Relaxed structures: RbAu3Si

In RbAu3Si, one Si atom in 7 was replaced by Ge, As or Pb. All runs used one cell of 35 atoms, in which the atoms and the lattice relaxed.

RbAu3Si (R3), relaxed in r2SCAN:
{"group": "R3", "cell": {"a": 6.809, "c": 8.756}, "sites": [["Au", "9b", 0.0499, 0.5248, 0.0225], ["Rb", "3a", 0, 0, 0.9999], ["Si", "3a", 0, 0, 0.5864]]}

RbAu3Si (R3), relaxed in PBEsol:
{"group": "R3", "cell": {"a": 6.782, "c": 8.563}, "sites": [["Au", "9b", 0.192, 0.3848, 0.3109], ["Rb", "3a", 0, 0, 0.0006], ["Si", "3a", 0, 0, 0.4127]]}

RbAu3Si (R3), relaxed in r2SCAN+rVV10:
{"group": "R3", "cell": {"a": 6.785, "c": 8.634}, "sites": [["Au", "9b", 0.1917, 0.3839, 0.3111], ["Rb", "3a", 0, 0, 0.0001], ["Si", "3a", 0, 0, 0.4128]]}

RbAu3Si (started in R3), relaxed in r2SCANh:
{"group": "R3m", "cell": {"a": 6.809, "c": 8.731}, "sites": [["Au", "9b", 0.0497, 0.5248, 0.0226], ["Rb", "3a", 0, 0, 0.0001], ["Si", "3a", 0, 0, 0.5861]]}

RbAu3Si (R3), relaxed in HSE06:
{"group": "R3", "cell": {"a": 6.854, "c": 8.739}, "sites": [["Au", "9b", 0.0491, 0.5245, 0.023], ["Rb", "3a", 0, 0, 0], ["Si", "3a", 0, 0, 0.585]]}

Ge substituting for Si in RbAu3Si (R3), 1 in 7, relaxed in r2SCAN:
{"group": "R3", "cell": {"a": 18.049, "c": 8.789}, "sites": [["Au", "9b", 0.0203, 0.9186, 0.3488], ["Au", "9b", 0.033, 0.2925, 0.6913], ["Au", "9b", 0.0675, 0.7284, 0.02], ["Au", "9b", 0.0895, 0.2179, 0.0227], ["Au", "9b", 0.1407, 0.0281, 0.6952], ["Au", "9b", 0.1626, 0.3464, 0.3567], ["Au", "9b", 0.1758, 0.7206, 0.6891], ["Ge", "3a", 0, 0, 0.5887], ["Rb", "3a", 0, 0, 0.9976], ["Rb", "9b", 0.0473, 0.8102, 0.6646], ["Rb", "9b", 0.1435, 0.4288, 0.0021], ["Si", "9b", 0.0478, 0.809, 0.2507], ["Si", "9b", 0.1425, 0.4282, 0.5892]]}

Ge substituting for Si in RbAu3Si (R3), 1 in 7, relaxed in PBEsol:
{"group": "R3", "cell": {"a": 17.98, "c": 8.594}, "sites": [["Au", "9b", 0.0203, 0.9193, 0.3453], ["Au", "9b", 0.0325, 0.2919, 0.6932], ["Au", "9b", 0.0675, 0.7288, 0.0185], ["Au", "9b", 0.0898, 0.2178, 0.0222], ["Au", "9b", 0.1407, 0.0278, 0.6952], ["Au", "9b", 0.1623, 0.3469, 0.3584], ["Au", "9b", 0.1752, 0.72, 0.6897], ["Ge", "3a", 0, 0, 0.5876], ["Rb", "3a", 0, 0, 0.995], ["Rb", "9b", 0.0468, 0.8103, 0.6636], ["Rb", "9b", 0.1435, 0.4288, 0.003], ["Si", "9b", 0.0485, 0.809, 0.2511], ["Si", "9b", 0.1425, 0.4279, 0.5913]]}

Ge substituting for Si in RbAu3Si (R3), 1 in 7, relaxed in r2SCAN+rVV10:
{"group": "R3", "cell": {"a": 17.988, "c": 8.661}, "sites": [["Au", "9b", 0.0056, 0.6048, 0.3138], ["Au", "9b", 0.0133, 0.4957, 0.9762], ["Au", "9b", 0.028, 0.1406, 0.3055], ["Au", "9b", 0.0536, 0.8422, 0.9775], ["Au", "9b", 0.0739, 0.3744, 0.9752], ["Au", "9b", 0.1015, 0.0812, 0.6522], ["Au", "9b", 0.2051, 0.4488, 0.6444], ["Ge", "3a", 0, 0, 0.4113], ["Rb", "3a", 0, 0, 0.0032], ["Rb", "9b", 0.048, 0.2379, 0.6643], ["Rb", "9b", 0.1435, 0.7138, 0.0022], ["Si", "9b", 0.0477, 0.2385, 0.0763], ["Si", "9b", 0.1423, 0.7147, 0.4152]]}

Ge substituting for Si in RbAu3Si (R3), 1 in 7, relaxed in r2SCANh:
{"group": "R3", "cell": {"a": 18.05, "c": 8.758}, "sites": [["Au", "9b", 0.0203, 0.9184, 0.3487], ["Au", "9b", 0.0332, 0.2925, 0.6915], ["Au", "9b", 0.0674, 0.7282, 0.0201], ["Au", "9b", 0.0893, 0.218, 0.0227], ["Au", "9b", 0.1405, 0.0281, 0.695], ["Au", "9b", 0.1626, 0.3464, 0.3569], ["Au", "9b", 0.176, 0.7207, 0.6893], ["Ge", "3a", 0, 0, 0.588], ["Rb", "3a", 0, 0, 0.9975], ["Rb", "9b", 0.0473, 0.8102, 0.6648], ["Rb", "9b", 0.1434, 0.4288, 0.0023], ["Si", "9b", 0.0479, 0.809, 0.2504], ["Si", "9b", 0.1425, 0.4281, 0.5889]]}

Ge substituting for Si in RbAu3Si (R3), 1 in 7, relaxed in HSE06:
{"group": "R3", "cell": {"a": 18.177, "c": 8.763}, "sites": [["Au", "9b", 0.0204, 0.9183, 0.3486], ["Au", "9b", 0.0334, 0.2926, 0.6923], ["Au", "9b", 0.0675, 0.7281, 0.0199], ["Au", "9b", 0.089, 0.2179, 0.0231], ["Au", "9b", 0.1402, 0.028, 0.6956], ["Au", "9b", 0.1626, 0.3463, 0.3574], ["Au", "9b", 0.1761, 0.7208, 0.6901], ["Ge", "3a", 0, 0, 0.5865], ["Rb", "3a", 0, 0, 0.9972], ["Rb", "9b", 0.0471, 0.8102, 0.6646], ["Rb", "9b", 0.1434, 0.4288, 0.0025], ["Si", "9b", 0.0481, 0.809, 0.249], ["Si", "9b", 0.1425, 0.428, 0.5881]]}

As substituting for Si in RbAu3Si (R3), 1 in 7, relaxed in r2SCAN:
{"group": "R3", "cell": {"a": 18.005, "c": 8.82}, "sites": [["As", "3a", 0, 0, 0.5993], ["Au", "9b", 0.0203, 0.9177, 0.3532], ["Au", "9b", 0.0325, 0.2917, 0.6846], ["Au", "9b", 0.0682, 0.7291, 0.019], ["Au", "9b", 0.0904, 0.218, 0.0201], ["Au", "9b", 0.1418, 0.0284, 0.7028], ["Au", "9b", 0.1628, 0.346, 0.3533], ["Au", "9b", 0.1753, 0.7203, 0.6863], ["Rb", "3a", 0, 0, 0.0067], ["Rb", "9b", 0.0474, 0.8094, 0.6637], ["Rb", "9b", 0.1434, 0.4288, 0.9993], ["Si", "9b", 0.0468, 0.8091, 0.2514], ["Si", "9b", 0.1422, 0.4286, 0.5901]]}

As substituting for Si in RbAu3Si (R3), 1 in 7, relaxed in PBEsol:
{"group": "R3", "cell": {"a": 17.952, "c": 8.598}, "sites": [["As", "3a", 0, 0, 0.4024], ["Au", "9b", 0.0054, 0.6041, 0.3148], ["Au", "9b", 0.0131, 0.496, 0.9788], ["Au", "9b", 0.0289, 0.1416, 0.2972], ["Au", "9b", 0.0532, 0.8417, 0.9812], ["Au", "9b", 0.0739, 0.3758, 0.9791], ["Au", "9b", 0.1017, 0.0816, 0.6493], ["Au", "9b", 0.2058, 0.4487, 0.6471], ["Rb", "3a", 0, 0, 0.9952], ["Rb", "9b", 0.048, 0.2376, 0.6662], ["Rb", "9b", 0.1431, 0.7143, 0.0036], ["Si", "9b", 0.0473, 0.239, 0.0755], ["Si", "9b", 0.1425, 0.7138, 0.4156]]}

As substituting for Si in RbAu3Si (R3), 1 in 7, relaxed in r2SCAN+rVV10:
{"group": "R3", "cell": {"a": 17.942, "c": 8.692}, "sites": [["As", "3a", 0, 0, 0.4007], ["Au", "9b", 0.0056, 0.604, 0.3147], ["Au", "9b", 0.0129, 0.496, 0.9797], ["Au", "9b", 0.0285, 0.1417, 0.2983], ["Au", "9b", 0.0534, 0.8418, 0.9809], ["Au", "9b", 0.0741, 0.3754, 0.9814], ["Au", "9b", 0.1024, 0.0821, 0.6464], ["Au", "9b", 0.2057, 0.4486, 0.6472], ["Rb", "3a", 0, 0, 0.9937], ["Rb", "9b", 0.0479, 0.2378, 0.6672], ["Rb", "9b", 0.1427, 0.7141, 0.0028], ["Si", "9b", 0.0471, 0.2385, 0.0759], ["Si", "9b", 0.1425, 0.7135, 0.4148]]}

As substituting for Si in RbAu3Si (R3), 1 in 7, relaxed in HSE06:
{"group": "R3", "cell": {"a": 18.073, "c": 8.842}, "sites": [["As", "3a", 0, 0, 0.5974], ["Au", "9b", 0.0201, 0.9176, 0.3537], ["Au", "9b", 0.0326, 0.2916, 0.6854], ["Au", "9b", 0.068, 0.7291, 0.02], ["Au", "9b", 0.0904, 0.2181, 0.0207], ["Au", "9b", 0.1416, 0.0289, 0.7029], ["Au", "9b", 0.1628, 0.346, 0.3536], ["Au", "9b", 0.1757, 0.7202, 0.6862], ["Rb", "3a", 0, 0, 0.0054], ["Rb", "9b", 0.0477, 0.8093, 0.6632], ["Rb", "9b", 0.1434, 0.4287, 0.9983], ["Si", "9b", 0.0466, 0.8088, 0.2517], ["Si", "9b", 0.142, 0.4286, 0.5893]]}

Pb substituting for Si in RbAu3Si (R3), 1 in 7, relaxed in r2SCAN:
{"group": "R3", "cell": {"a": 18.171, "c": 8.904}, "sites": [["Au", "9b", 0.0052, 0.6052, 0.3186], ["Au", "9b", 0.0099, 0.4937, 0.9696], ["Au", "9b", 0.0297, 0.1492, 0.293], ["Au", "9b", 0.0544, 0.8425, 0.9741], ["Au", "9b", 0.0705, 0.3715, 0.9599], ["Au", "9b", 0.1022, 0.0816, 0.6895], ["Au", "9b", 0.2049, 0.4495, 0.6411], ["Pb", "3a", 0, 0, 0.4236], ["Rb", "3a", 0, 0, 0.0224], ["Rb", "9b", 0.0491, 0.2371, 0.6528], ["Rb", "9b", 0.1447, 0.7132, 0.0057], ["Si", "9b", 0.0484, 0.2404, 0.0655], ["Si", "9b", 0.139, 0.7168, 0.4223]]}

Pb substituting for Si in RbAu3Si (R3), 1 in 7, relaxed in PBEsol:
{"group": "R3", "cell": {"a": 18.09, "c": 8.7}, "sites": [["Au", "9b", 0.0054, 0.6049, 0.325], ["Au", "9b", 0.0111, 0.4931, 0.9644], ["Au", "9b", 0.028, 0.1478, 0.2899], ["Au", "9b", 0.053, 0.8408, 0.9715], ["Au", "9b", 0.0707, 0.3721, 0.9531], ["Au", "9b", 0.1019, 0.0807, 0.699], ["Au", "9b", 0.205, 0.4497, 0.644], ["Pb", "3a", 0, 0, 0.4283], ["Rb", "3a", 0, 0, 0.0279], ["Rb", "9b", 0.0487, 0.2364, 0.6488], ["Rb", "9b", 0.1446, 0.7115, 0.0087], ["Si", "9b", 0.0504, 0.2416, 0.0608], ["Si", "9b", 0.1395, 0.7197, 0.4238]]}

Pb substituting for Si in RbAu3Si (R3), 1 in 7, relaxed in r2SCAN+rVV10:
{"group": "R3", "cell": {"a": 18.105, "c": 8.767}, "sites": [["Au", "9b", 0.0054, 0.605, 0.3211], ["Au", "9b", 0.0104, 0.4932, 0.9671], ["Au", "9b", 0.0288, 0.1483, 0.2933], ["Au", "9b", 0.0536, 0.8418, 0.9734], ["Au", "9b", 0.0707, 0.3718, 0.9575], ["Au", "9b", 0.1022, 0.0814, 0.6925], ["Au", "9b", 0.2048, 0.4495, 0.6426], ["Pb", "3a", 0, 0, 0.4257], ["Rb", "3a", 0, 0, 0.0244], ["Rb", "9b", 0.049, 0.2369, 0.6514], ["Rb", "9b", 0.1445, 0.7124, 0.0065], ["Si", "9b", 0.0493, 0.2408, 0.0635], ["Si", "9b", 0.1393, 0.7181, 0.422]]}

Pb substituting for Si in RbAu3Si (R3), 1 in 7, relaxed in r2SCANh:
{"group": "R3", "cell": {"a": 18.171, "c": 8.872}, "sites": [["Au", "9b", 0.0056, 0.6054, 0.3195], ["Au", "9b", 0.0101, 0.4938, 0.9696], ["Au", "9b", 0.0296, 0.1487, 0.2925], ["Au", "9b", 0.0543, 0.8425, 0.9737], ["Au", "9b", 0.071, 0.3718, 0.9594], ["Au", "9b", 0.1025, 0.0818, 0.6885], ["Au", "9b", 0.2043, 0.4492, 0.6417], ["Pb", "3a", 0, 0, 0.4233], ["Rb", "3a", 0, 0, 0.0213], ["Rb", "9b", 0.0488, 0.2371, 0.6525], ["Rb", "9b", 0.1446, 0.7131, 0.0059], ["Si", "9b", 0.049, 0.2409, 0.0659], ["Si", "9b", 0.1393, 0.7172, 0.4234]]}

Pb substituting for Si in RbAu3Si (R3), 1 in 7, relaxed in HSE06:
{"group": "R3", "cell": {"a": 18.3, "c": 8.876}, "sites": [["Au", "9b", 0.0062, 0.6057, 0.3211], ["Au", "9b", 0.0103, 0.4938, 0.969], ["Au", "9b", 0.0292, 0.1481, 0.2906], ["Au", "9b", 0.0542, 0.8423, 0.972], ["Au", "9b", 0.0716, 0.3721, 0.9583], ["Au", "9b", 0.1029, 0.0821, 0.6885], ["Au", "9b", 0.2036, 0.4493, 0.6424], ["Pb", "3a", 0, 0, 0.4235], ["Rb", "3a", 0, 0, 0.0205], ["Rb", "9b", 0.0485, 0.237, 0.652], ["Rb", "9b", 0.1447, 0.7126, 0.0068], ["Si", "9b", 0.0501, 0.2417, 0.0666], ["Si", "9b", 0.1397, 0.718, 0.4257]]}
